Relaxed structures: PbHgSTe

In PbHgSTe, every Pb atom was replaced by Zn, Cd or Sn. Each began in the structure of PbHgSTe, and the atoms and the lattice relaxed within its symmetry.

PbHgSTe (Pmm2), unstable to distortion according to a learned potential, relaxed in PBEsol (VASP):
{"group": "Pmm2", "cell": {"a": 4.432, "b": 5.674, "c": 4.605}, "sites": [["Hg", "1d", 0.5, 0.5, 0.9216], ["Pb", "1a", 0, 0, 0.206], ["S", "1b", 0, 0.5, 0.1954], ["Te", "1c", 0.5, 0, 0.677]]}

PbHgSTe (Pmm2), unstable to distortion according to a learned potential, relaxed in LDA (CP2K):
{"group": "Pmm2", "cell": {"a": 4.356, "b": 5.59, "c": 4.553}, "sites": [["Hg", "1d", 0.5, 0.5, 0.9118], ["Pb", "1a", 0, 0, 0.214], ["S", "1b", 0, 0.5, 0.2021], ["Te", "1c", 0.5, 0, 0.6721]]}

ZnHgSTe (Pmm2), relaxed in r2SCAN (VASP):
{"group": "Pmm2", "cell": {"a": 4.187, "b": 4.284, "c": 6.029}, "sites": [["Hg", "1d", 0.5, 0.5, 0.0949], ["S", "1c", 0.5, 0, 0.8501], ["Te", "1b", 0, 0.5, 0.402], ["Zn", "1a", 0, 0, 0.653]]}

ZnHgSTe (Pmm2), relaxed in LDA (CP2K):
{"group": "Pmm2", "cell": {"a": 4.118, "b": 4.219, "c": 5.929}, "sites": [["Hg", "1d", 0.5, 0.5, 0.0918], ["S", "1c", 0.5, 0, 0.8513], ["Te", "1b", 0, 0.5, 0.4027], ["Zn", "1a", 0, 0, 0.6541]]}

CdHgSTe (Pmm2), relaxed in r2SCAN (VASP):
{"group": "Pmm2", "cell": {"a": 4.428, "b": 4.433, "c": 6.189}, "sites": [["Cd", "1a", 0, 0, 0.3445], ["Hg", "1d", 0.5, 0.5, 0.9013], ["S", "1b", 0, 0.5, 0.1297], ["Te", "1c", 0.5, 0, 0.6244]]}

CdHgSTe (Pmm2), relaxed in LDA (CP2K):
{"group": "Pmm2", "cell": {"a": 4.345, "b": 4.356, "c": 6.108}, "sites": [["Cd", "1a", 0, 0, 0.3448], ["Hg", "1d", 0.5, 0.5, 0.9039], ["S", "1b", 0, 0.5, 0.1273], ["Te", "1c", 0.5, 0, 0.624]]}

SnHgSTe (Pmm2), unstable to distortion according to a learned potential, relaxed in PBEsol (VASP):
{"group": "Pmm2", "cell": {"a": 4.35, "b": 5.504, "c": 4.508}, "sites": [["Hg", "1d", 0.5, 0.5, 0.9097], ["S", "1b", 0, 0.5, 0.2217], ["Sn", "1a", 0, 0, 0.2052], ["Te", "1c", 0.5, 0, 0.6633]]}

SnHgSTe (Pmm2), unstable to distortion according to a learned potential, relaxed in LDA (CP2K):
{"group": "Pmm2", "cell": {"a": 4.287, "b": 5.477, "c": 4.501}, "sites": [["Hg", "1d", 0.5, 0.5, 0.9016], ["S", "1b", 0, 0.5, 0.2183], ["Sn", "1a", 0, 0, 0.2161], ["Te", "1c", 0.5, 0, 0.6641]]}

SnHgSTe (Pmm2), held on the lattice of PbHgSTe, relaxed in r2SCAN (VASP):
{"group": "Pmm2", "cell": {"a": 4.487, "b": 5.757, "c": 4.709}, "sites": [["Hg", "1d", 0.5, 0.5, 0.9236], ["S", "1b", 0, 0.5, 0.1869], ["Sn", "1a", 0, 0, 0.2284], ["Te", "1c", 0.5, 0, 0.6611]]}

SnHgSTe (Pmm2), held on the lattice of PbHgSTe, relaxed in PBEsol (VASP):
{"group": "Pmm2", "cell": {"a": 4.431, "b": 5.674, "c": 4.606}, "sites": [["Hg", "1d", 0.5, 0.5, 0.9182], ["S", "1b", 0, 0.5, 0.1971], ["Sn", "1a", 0, 0, 0.2173], ["Te", "1c", 0.5, 0, 0.6675]]}

SnHgSTe (Pmm2), held on the lattice of PbHgSTe, relaxed in LDA (CP2K):
{"group": "Pmm2", "cell": {"a": 4.355, "b": 5.59, "c": 4.554}, "sites": [["Hg", "1d", 0.5, 0.5, 0.9073], ["S", "1b", 0, 0.5, 0.2029], ["Sn", "1a", 0, 0, 0.2232], ["Te", "1c", 0.5, 0, 0.6667]]}
